Sc8B2N2Se3S (C2/m)

Sc8B2N2Se3S was built from Sc4CNSe2 (P2/m) by replacing 25% of the Se by S in an ordered pattern, then replacing C by B.

VASP relaxed the cell in r2SCAN, with PBE PAW potentials (B, N, S, Sc_sv, Se), a 520 eV cutoff, Gaussian smearing of 0.1 eV. A copy was also relaxed with PBEsol (VASP), the machine-learned potential PET-OMAD-S and BEEF-vdW (VASP).

Computing times, on virtual CPUs of a shared Intel Xeon server
Method | k-points | One run
r2SCAN (VASP) | 5×5×5 | 3.3 min on 8 CPUs
PBEsol (VASP) | 5×5×5 | 2.3 min on 6 CPUs
BEEF-vdW (VASP) | 5×5×5 | 3.7 min on 8 CPUs
PET-OMAD-S | n/a | under 1 s on 1 CPU
One run is the wall time to compute the 16-atom cell from scratch, at fixed geometry with those k-points, plus any analysis of its bands, orbitals and charges, which differs between methods.

The formation energy's elemental references include the S8 molecule. BEEF-vdW is a GGA with nonlocal correlation for dispersion forces, fitted with surface chemistry in mind. The density of states is a broadened average over interpolated bands, and can be 20% or more from the value at the Fermi level itself.

data_Sc8B2N2Se3S
_symmetry_space_group_name_H-M 'C2/m'
_symmetry_Int_Tables_number 12
_cell_length_a 12.247
_cell_length_b 7.01
_cell_length_c 7.339
_cell_angle_alpha 90
_cell_angle_beta 123.91
_cell_angle_gamma 90
loop_
_atom_site_label
_atom_site_fract_x
_atom_site_fract_y
_atom_site_fract_z
B1 0.25 0.25 0
N1 0 0.5 0
N2 0 0 0
Sc1 0.4828 0.2516 0.198
Sc2 0.7382 0 0.2115
Sc3 0.2345 0 0.2079
S1 0 0 0.5
Se1 0 0.5 0.5
Se2 0.25 0.25 0.5

Method | Formation energy (eV/atom) | Volume per atom (Å³) | Bulk modulus (GPa) | Density of states within 0.4 eV of E_F (states/eV per atom)
r2SCAN | −1.586 | 16.34 | n/a | 0.18
PBEsol | −1.448 | 15.77 | n/a | 0.25
PET-OMAD-S | −1.436 | 15.75 | 113 | n/a
BEEF-vdW | −1.360 | 16.47 | n/a | 0.23

It has no band gap in r2SCAN, and the states at the Fermi level are mainly Sc d.

At 0 K, PET-OMAD-S finds no imaginary vibration in a supercell of 64 atoms.